Relaxed structures: LiInTe2

Films of LiInTe2 with (11-20) faces were cut to different thicknesses. Each has the bulk's composition, and bare surfaces. Indices refer to the conventional cell of the ordered crystal (P3m1). The in-plane lattice was held at the bulk's, and all atoms relaxed.

The (11-20) surface of LiInTe2 (P3m1), 4.6 Å film, relaxed in PBE (GPAW):
8
Lattice="7.4717 0 0 0 7.9182 0 0 0 15.2889" pbc="T T F"
Te 1.021 6.586 6.084
Te 4.901 1.388 6.493
In 3.446 7.008 7.121
Li 0.047 0.853 7.402
Li 0.047 4.812 7.887
In 3.446 3.049 8.168
Te 4.901 5.348 8.796
Te 1.021 2.627 9.205

The (11-20) surface of LiInTe2 (P3m1), 6.9 Å film, relaxed in PBE (GPAW):
12
Lattice="7.4717 0 0 0 7.9182 0 0 0 17.5779" pbc="T T F"
Te 0.952 6.322 6.198
Te 4.786 1.491 6.423
Li 0.031 0.885 6.881
In 3.393 7.078 6.91
Te 0.92 2.59 8.789
In 3.67 2.669 8.789
Li 0.477 5.31 8.789
Te 4.85 5.387 8.789
Li 0.031 0.885 10.697
In 3.393 7.078 10.668
Te 4.786 1.491 11.155
Te 0.952 6.322 11.38

The (11-20) surface of LiInTe2 (P3m1), 9.2 Å film, relaxed in PBE (GPAW):
16
Lattice="7.4717 0 0 0 7.9182 0 0 0 19.8668" pbc="T T F"
Te 0.939 6.416 6.032
Te 4.808 1.417 6.534
In 3.329 7.034 7.003
Li 7.469 0.778 7.209
Li 0.401 5.312 8.512
In 3.616 2.7 8.745
Te 4.848 5.359 8.77
Te 0.891 2.656 8.952
Te 0.891 6.615 10.915
Te 4.848 1.4 11.097
In 3.616 6.659 11.122
Li 0.401 1.353 11.355
Li 7.469 4.737 12.658
In 3.329 3.075 12.864
Te 4.808 5.376 13.333
Te 0.939 2.457 13.835
